Relaxed structures: Ni6BSi2

In Ni6BSi2, every Si atom was replaced by C, As or Sn. Each began in the structure of Ni6BSi2, and the atoms and the lattice relaxed within its symmetry.

Ni6BSn2 (P-62m), relaxed in PBEsol (GPAW):
{"group": "P-62m", "cell": {"a": 6.444, "c": 3.034}, "sites": [["B", "1b", 0, 0, 0.5], ["Ni", "3f", 0, 0.2229, 0], ["Ni", "3g", 0, 0.6498, 0.5], ["Sn", "2c", "1/3", "2/3", 0]]}

Ni6BAs2 (P-62m), held on the lattice of Ni6BSi2, relaxed in PBEsol (GPAW):
{"group": "P-62m", "cell": {"a": 6.082, "c": 2.811}, "sites": [["As", "2c", "1/3", "2/3", 0], ["B", "1b", 0, 0, 0.5], ["Ni", "3f", 0, 0.244, 0], ["Ni", "3g", 0, 0.6183, 0.5]]}
